Computed properties of BaGeTeO6 (P-6c2)

The starting structure is a calculated one from the Open Quantum Materials Database.

Our DFT code relaxed the cell in r2SCAN, with our DFT code's soft PAW datasets, plane waves to 500 eV, Gaussian smearing of 0.02 eV. That geometry also served for G0W0@HSE06 (VASP). A copy was also relaxed with PBEsol (our DFT code) and the machine-learned potential SevenNet-l3i5.

Computing times, on virtual CPUs of a shared AMD EPYC server
Method | k-points | One run
r2SCAN (our DFT code) | 5×5×2 | 63 s on 1 CPU
PBEsol (our DFT code) | 5×5×2 | 38 s on 1 CPU
r2SCAN+D3(BJ)-ATM (our DFT code) | 5×5×2 | 30 s on 1 CPU
DD-r2SCANH (VASP) | 3×3×1 | not given
HSE06 (VASP) | 4×4×2 | not given
G0W0@HSE06 (VASP) | 3×3×1 | not given
evGW0@r2SCAN (VASP) | 3×3×1 | not given
SevenNet-l3i5 | n/a | under 1 s on 1 CPU
One run is the wall time to compute the 18-atom cell from scratch, at fixed geometry with those k-points, plus any analysis of its bands, orbitals and charges, which differs between methods. One run of DD-r2SCANH (VASP) leaves out the run for its permittivity. Semilocal runs correct the energies, forces and stresses of HSE06 (VASP) for a coarse k-mesh, and a single run's time leaves them out.

The G0W0@HSE06 gap is rough, as its basis and k-mesh aren't fully converged. Spin-orbit coupling is left out of the properties listed below, though the crystal holds Te.

data_BaGeTeO6
_symmetry_space_group_name_H-M 'P-6c2'
_symmetry_Int_Tables_number 188
_cell_length_a 5.109
_cell_length_b 5.109
_cell_length_c 11.667
_cell_angle_alpha 90
_cell_angle_beta 90
_cell_angle_gamma 120
loop_
_atom_site_label
_atom_site_fract_x
_atom_site_fract_y
_atom_site_fract_z
O1 0.0039 0.3885 0.093
Ge1 0.3333 0.6667 0
Te1 0.6667 0.3333 0
Ba1 0 0 0.25

Ba has 6 O at 2.69 Å; Ge has 6 O at 1.91 Å; Te has 6 O at 1.93 Å.

Property | r2SCAN | G0W0@HSE06 | PBEsol | SevenNet-l3i5
Band gap (eV) | 3.87 | 6.22 | 3.11 | n/a
Formation energy (eV/atom) | −1.964 | n/a | −1.880 | −1.802
Volume per atom (Å³) | 14.65 | n/a | 14.59 | 15.23
Mean static permittivity | 9.0 | n/a | 9.8 | n/a
Bulk modulus (GPa) | n/a | n/a | 101 | 90
Harmonic-mean electron mass (m_e) | 0.498 | n/a | 0.495 | n/a

In r2SCAN the gap is indirect; the valence edge is mainly O p. The self-consistent evGW0@r2SCAN in the program VASP gives a band gap of 6.01 eV.

At 0 K, r2SCAN finds no imaginary vibration at the zone centre.